Orthorhombic Pd2P from first principles

Pd2P was derived from Pd2As (Cmc21) by replacing As by P.

How was it computed?
PBEsol: plane-wave DFT (VASP), gave the structure
PET-MAD-S 1.6: machine-learned potential, relaxed for itself

Computing times, on virtual CPUs of a shared Intel Xeon server
Method | k-points | One run
PBEsol (VASP) | 9×5×9 | 2.6 min on 2 CPUs
revTPSS (VASP) | 9×5×9 | 6.6 min on 2 CPUs
PET-MAD-S 1.6 | n/a | under 1 s on 1 CPU
One run is the wall time to compute the 12-atom cell from scratch, at fixed geometry with those k-points, plus any analysis of its bands, orbitals and charges, which differs between methods.

The formation energy's elemental references include orthorhombic P. The density of states is a broadened average over interpolated bands, and can be 20% or more from the value at the Fermi level itself. The k-mesh alone can make changes of about 3% in the density of states, so its trend here is hardly resolved.

Where are the atoms?
{"space_group": "Cmc21 (No. 36)", "abc_angstrom": [3.233, 16.604, 6.351], "angles": [90, 90, 90], "sites": [["P", "4a", 0, 0.198, 0.7452], ["P", "4a", 0, 0.5552, 0.1886], ["Pd", "4a", 0, 0.6865, 0.477], ["Pd", "4a", 0, 0.418, 0.3197], ["Pd", "4a", 0, 0.159, 0.1203], ["Pd", "4a", 0, 0.0452, 0.4635]]}

What does the calculation predict?
Property | Method and value
Formation energy (eV/atom) | PBEsol gives −0.488, PET-MAD-S 1.6 gives −0.443
Volume per atom (Å³) | PBEsol gives 14.21, PET-MAD-S 1.6 gives 14.62
Bulk modulus (GPa) | PET-MAD-S 1.6 gives 137
Density of states within 0.4 eV of E_F (states/eV per atom) | PBEsol gives 0.34

It has no band gap in PBEsol.

What is known of its stability?
At 0 K, PET-MAD-S 1.6 finds a vibration that is very soft or unstable.